Nb2MoRu4Cu (P4/mmm)

Nb2MoRu4Cu was built from Nb2MoRu4Ag (P4/mmm; itself made from NbRu3 by substitution) by replacing Ag by Cu.

How was it computed?
The geometry is from PBEsol (420 eV cutoff) under symmetry constraints. Values from the hybrid HSE06, the machine-learned potential MACE-MPA-0 and r2SCAN follow a separate relaxation.

Computing times, on virtual CPUs of a shared AMD EPYC server
Method | k-points | One run
PBEsol | 9×9×6 | 39 s on 1 CPU
r2SCAN | 9×9×6 | 45 s on 1 CPU
HSE06 | 7×7×5 | 46 s on 4 CPUs
MACE-MPA-0 | n/a | under 1 s on 1 CPU
One run is the wall time to compute the 8-atom cell from scratch, at fixed geometry with those k-points, plus any analysis of its bands, orbitals and charges, which differs between methods.

A machine-learned potential finds that this structure, once disturbed, distorts and gains at least 6 meV per atom. HSE06 tends to make a metal's bands too wide and its moments too large, so a GGA is often nearer to measurement. The density of states is a broadened average over interpolated bands, and can be 20% or more from the value at the Fermi level itself.

Where are the atoms?
The crystal is tetragonal (P4/mmm). Its primitive cell in extended XYZ format, in Å:
8
Lattice="4.3026 0 0 0 4.3026 0 0 0 6.2414" pbc="T T T"
Nb 0 0 0
Nb 0 0 3.121
Mo 2.151 2.151 3.121
Ru 0 2.151 1.553
Ru 2.151 0 1.553
Ru 0 2.151 4.688
Ru 2.151 0 4.688
Cu 2.151 2.151 0

What is known of its stability?
At 0 K, PBEsol finds no imaginary vibration at the zone centre.

What does the calculation predict?
Formation energy (eV/atom): PBEsol gives −0.067, HSE06 gives −0.203, MACE-MPA-0 gives −0.093, r2SCAN gives −0.117
Volume per atom (Å³): PBEsol gives 14.44, HSE06 gives 14.51, MACE-MPA-0 gives 15.02, r2SCAN gives 14.69
Bulk modulus (GPa): PBEsol gives 263, MACE-MPA-0 gives 270
Density of states at E_F (states/eV per atom): PBEsol gives 0.62, HSE06 gives 0.37, r2SCAN gives 0.57
Shear modulus (GPa): PBEsol gives 67, MACE-MPA-0 gives 89
Debye temperature from elasticity (K): PBEsol gives 345, MACE-MPA-0 gives 397
Highest phonon at Γ (cm⁻¹): PBEsol gives 256, MACE-MPA-0 gives 226

It has no band gap in PBEsol, and the states at the Fermi level are mainly Ru d, Mo d and Nb d. It has none in HSE06 either.